Tetragonal MgNi4Ag4 from first principles

This crystal was derived from MgPd4Au4 (I4/mmm) by replacing Au by Ag, then replacing Pd by Ni.

We optimised the atoms and lattice with plane-wave r2SCAN in VASP, keeping the symmetry. For comparison we relaxed it with PBEsol (VASP), the machine-learned potential SevenNet-l3i5 and BEEF-vdW (VASP).

Computing times, on virtual CPUs of a shared Intel Xeon server
Method | k-points | One run
r2SCAN (VASP) | 9×9×9 | not given
r2SCAN (GPAW) | 9×9×9 | 13 min on 8 CPUs
PBEsol (VASP) | 9×9×9 | not given
BEEF-vdW (VASP) | 9×9×9 | not given
SevenNet-l3i5 | n/a | under 1 s on 1 CPU
One run is the wall time to compute the 9-atom cell from scratch, at fixed geometry with those k-points, plus any analysis of its bands, orbitals and charges, which differs between methods.

r2SCAN tends to overstate a metal's moments. BEEF-vdW is a GGA with nonlocal correlation for dispersion forces, fitted with surface chemistry in mind. The density of states is a broadened average over interpolated bands, and can be 20% or more from the value at the Fermi level itself. The spins were started parallel, and another order may lie lower.

The crystal is tetragonal, I4/mmm (No. 139), with a = 8.200 Å, c = 3.801 Å. Its sites are Mg 2a (0, 0, 0); Ni 8i (0, 0.357, 0); Ag 8h (0.331, 0.331, 0).

At 0 K, SevenNet-l3i5 finds no imaginary vibration in a supercell of 72 atoms. In r2SCAN it is unstable against its elements.

Formation energy (eV/atom): r2SCAN gives 0.143, PBEsol gives 0.091, SevenNet-l3i5 gives 0.116, BEEF-vdW gives 0.108
Spin moment per atom (μB): r2SCAN gives 0.21, PBEsol gives 0.06, BEEF-vdW gives 0.10
Volume per atom (Å³): r2SCAN gives 14.20, PBEsol gives 13.80, SevenNet-l3i5 gives 14.99, BEEF-vdW gives 15.01
Bulk modulus (GPa): SevenNet-l3i5 gives 117
Density of states within 0.4 eV of E_F (states/eV per atom): r2SCAN gives 0.72, PBEsol gives 1.10, BEEF-vdW gives 1.12

It has no band gap in r2SCAN, and the states at the Fermi level are mainly Ni d.